Relaxed structures: VFeRh14

One point defect at a time was put into VFeRh14: Rh vacancy (site 1 of 5); Fe-on-Rh antisite (site 2 of 5); Rh vacancy (site 4 of 5). The perfect cell has 32 atoms. Its lattice was held, and the atoms relaxed.

VFeRh14 (P4/mmm), spin-polarized, relaxed in r2SCAN:
{"group": "P4/mmm", "cell": {"a": 5.369, "c": 7.547}, "sites": [["Fe", "1c", 0.5, 0.5, 0], ["Rh", "1b", 0, 0, 0.5], ["Rh", "1d", 0.5, 0.5, 0.5], ["Rh", "2e", 0, 0.5, 0.5], ["Rh", "2f", 0, 0.5, 0], ["Rh", "8r", 0.2487, 0.2487, 0.2462], ["V", "1a", 0, 0, 0]]}

A neutral Rh vacancy (site 1 of 5) in VFeRh14 (P4/mmm), 32-atom cell, spin-polarized, relaxed in r2SCAN:
{"group": "I4/mmm", "cell": {"a": 7.593, "c": 15.095}, "sites": [["Fe", "4d", 0, 0.5, 0.25], ["Rh", "2b", 0, 0, 0.5], ["Rh", "4c", 0, 0.5, 0], ["Rh", "8f", 0.25, 0.25, 0.25], ["Rh", "8h", 0.2475, 0.2475, 0], ["Rh", "16n", 0, 0.2475, 0.1254], ["Rh", "16n", 0, 0.2483, 0.3728], ["V", "4e", 0, 0, 0.2482]]}

A neutral Rh vacancy (site 1 of 5) in VFeRh14 (P4/mmm), 32-atom cell, spin-polarized, relaxed in PBEsol:
{"group": "I4/mmm", "cell": {"a": 7.542, "c": 15.008}, "sites": [["Fe", "4d", 0, 0.5, 0.25], ["Rh", "2b", 0, 0, 0.5], ["Rh", "4c", 0, 0.5, 0], ["Rh", "8f", 0.25, 0.25, 0.25], ["Rh", "8h", 0.2476, 0.2476, 0], ["Rh", "16n", 0, 0.2483, 0.1257], ["Rh", "16n", 0, 0.2494, 0.3727], ["V", "4e", 0, 0, 0.2484]]}

A neutral Fe-on-Rh antisite (site 2 of 5) in VFeRh14 (P4/mmm), 32-atom cell, spin-polarized, relaxed in r2SCAN:
{"group": "I4/mmm", "cell": {"a": 7.593, "c": 15.095}, "sites": [["Fe", "2b", 0, 0, 0.5], ["Fe", "4e", 0, 0, 0.2507], ["Rh", "2a", 0, 0, 0], ["Rh", "4c", 0, 0.5, 0], ["Rh", "8f", 0.25, 0.25, 0.25], ["Rh", "8h", 0.249, 0.249, 0.5], ["Rh", "16n", 0, 0.2514, 0.1271], ["Rh", "16n", 0, 0.252, 0.3735], ["V", "4d", 0, 0.5, 0.25]]}

A neutral Fe-on-Rh antisite (site 2 of 5) in VFeRh14 (P4/mmm), 32-atom cell, spin-polarized, relaxed in PBEsol:
{"group": "I4/mmm", "cell": {"a": 7.542, "c": 15.008}, "sites": [["Fe", "2b", 0, 0, 0.5], ["Fe", "4e", 0, 0, 0.2504], ["Rh", "2a", 0, 0, 0], ["Rh", "4c", 0, 0.5, 0], ["Rh", "8f", 0.25, 0.25, 0.25], ["Rh", "8h", 0.2486, 0.2486, 0.5], ["Rh", "16n", 0, 0.2504, 0.3736], ["Rh", "16n", 0, 0.2506, 0.1272], ["V", "4d", 0, 0.5, 0.25]]}

A neutral Rh vacancy (site 4 of 5) in VFeRh14 (P4/mmm), 32-atom cell, spin-polarized, relaxed in r2SCAN:
{"group": "Fmmm", "cell": {"a": 10.739, "b": 10.739, "c": 15.095}, "sites": [["Fe", "8h", 0, 0.246, 0], ["Rh", "4b", 0, 0, 0.5], ["Rh", "8c", 0, 0.25, 0.25], ["Rh", "8d", 0.25, 0, 0.25], ["Rh", "8e", 0.25, 0.25, 0], ["Rh", "8f", 0.25, 0.25, 0.25], ["Rh", "8i", 0, 0, 0.2486], ["Rh", "32p", 0.1242, 0.122, 0.1208], ["Rh", "32p", 0.1253, 0.1246, 0.3762], ["V", "8g", 0.2458, 0, 0]]}

A neutral Rh vacancy (site 4 of 5) in VFeRh14 (P4/mmm), 32-atom cell, spin-polarized, relaxed in PBEsol:
{"group": "Fmmm", "cell": {"a": 10.665, "b": 10.665, "c": 15.008}, "sites": [["Fe", "8h", 0, 0.2469, 0], ["Rh", "4b", 0, 0, 0.5], ["Rh", "8c", 0, 0.25, 0.25], ["Rh", "8d", 0.25, 0, 0.25], ["Rh", "8e", 0.25, 0.25, 0], ["Rh", "8f", 0.25, 0.25, 0.25], ["Rh", "8i", 0, 0, 0.2487], ["Rh", "32p", 0.1238, 0.1225, 0.1206], ["Rh", "32p", 0.1251, 0.125, 0.3764], ["V", "8g", 0.2464, 0, 0]]}
